LaZn3C2 (P6/mmm)

The starting structure is that of LaRu3Si2 (P6/mmm), with Ru replaced by Zn and Si replaced by C.

Structure relaxed by PBE in the program VASP. Relaxed separately: the machine-learned potential PET-OMat-S, r2SCAN+rVV10 (our DFT code) and PBEsol (our DFT code).

Computing times, on virtual CPUs of a shared Intel Xeon (Granite Rapids) server
Method | k-points | One run
PBE (VASP) | 8×8×11 | not given
PBEsol (our DFT code) | 8×8×11 | 10 s on 1 CPU
r2SCAN+rVV10 (our DFT code) | 8×8×11 | 1.8 min on 1 CPU
PET-OMat-S | n/a | under 1 s on 1 CPU
One run is the wall time to compute the 6-atom cell from scratch, at fixed geometry with those k-points, plus any analysis of its bands, orbitals and charges, which differs between methods.

A machine-learned potential finds that this structure, once disturbed, distorts and gains at least 335 meV per atom. The density of states is a broadened average over interpolated bands, and can be 20% or more from the value at the Fermi level itself. The formation energy's elemental references include diamond-cubic C.

The crystal is hexagonal (P6/mmm). Its primitive cell in POSCAR format:
LaZn3C2
1.0
5.4243 0 0
-2.7121 4.6976 0
0 0 3.3055
C Zn La
2 3 1
Direct
0.3333 0.6667 0
0.6667 0.3333 0
0 0.5 0.5
0.5 0.5 0.5
0.5 0 0.5
0 0 0

Formation energy (eV/atom): PBE gives 0.639, PET-OMat-S gives 0.653, r2SCAN+rVV10 gives 0.583, PBEsol gives 0.621
Volume per atom (Å³): PBE gives 14.04, PET-OMat-S gives 14.07, r2SCAN+rVV10 gives 13.56, PBEsol gives 13.34
Bulk modulus (GPa): PET-OMat-S gives 109
Density of states at E_F (states/eV per atom): PBE gives 0.38, r2SCAN+rVV10 gives 0.34, PBEsol gives 0.35
Highest phonon at Γ (cm⁻¹): PET-OMat-S gives 294

It has no band gap in PBE. With 10×10×15 k-points in place of 8×8×11, PBE gives a density of states at E_F of 0.42 states/eV per atom.

At 0 K, local-orbital WC in the program SIESTA finds it unstable, with imaginary vibration at the zone centre (down to 311i cm⁻¹). In PBE it is unstable against its elements.